Relaxed structures: MgYAl

The outermost plane of Y on both faces of a (10-10) film of MgYAl was replaced by Sc, La or Lu. The film has 12 atoms in its cell. They relaxed, at the in-plane lattice that an earlier step gave it.

A (10-10) film of MgYAl, about 9 Å thick, relaxed in PBEsol:
12
Lattice="5.0272 0 0 0 6.1218 0 0 0 20.2578" pbc="T T F"
Y 2.513 1.53 6.434
Al 2.513 4.591 6.517
Mg 5.026 3.079 7.917
Mg 5.026 6.103 7.917
Al 2.513 1.53 9.37
Y 2.513 4.591 9.415
Y 5.026 1.53 10.843
Al 5.026 4.591 10.887
Mg 2.513 0.018 12.341
Mg 2.513 3.042 12.341
Al 5.026 1.53 13.741
Y 5.026 4.591 13.824

A (10-10) film of MgYAl, about 9 Å thick, with Sc for the outermost Y, relaxed in PBEsol:
12
Lattice="5.0272 0 0 0 6.1218 0 0 0 20.3903" pbc="T T F"
Al 2.513 4.591 6.584
Sc 2.513 1.53 6.724
Mg 5.026 3.068 7.953
Mg 5.026 6.114 7.953
Al 2.513 1.53 9.481
Y 2.513 4.591 9.458
Y 5.026 1.53 10.933
Al 5.026 4.591 10.909
Mg 2.513 0.007 12.438
Mg 2.513 3.054 12.438
Sc 5.026 4.591 13.667
Al 5.026 1.53 13.806

A (10-10) film of MgYAl, about 9 Å thick, with La for the outermost Y, relaxed in PBEsol:
12
Lattice="5.0272 0 0 0 6.1218 0 0 0 20.3903" pbc="T T F"
La 2.513 1.53 6.308
Al 2.513 4.591 6.618
Mg 5.026 3.093 8.017
Mg 5.026 6.089 8.017
Al 2.513 1.53 9.369
Y 2.513 4.591 9.521
Y 5.026 1.53 10.87
Al 5.026 4.591 11.022
Mg 2.513 0.032 12.374
Mg 2.513 3.029 12.374
Al 5.026 1.53 13.773
La 5.026 4.591 14.082

A (10-10) film of MgYAl, about 9 Å thick, with Lu for the outermost Y, relaxed in PBEsol:
12
Lattice="5.0272 0 0 0 6.1218 0 0 0 20.3903" pbc="T T F"
Lu 2.513 1.53 6.521
Al 2.513 4.591 6.581
Mg 5.026 3.073 7.949
Mg 5.026 6.109 7.949
Al 2.513 1.53 9.415
Y 2.513 4.591 9.487
Y 5.026 1.53 10.903
Al 5.026 4.591 10.976
Mg 2.513 0.013 12.441
Mg 2.513 3.048 12.441
Al 5.026 1.53 13.809
Lu 5.026 4.591 13.869
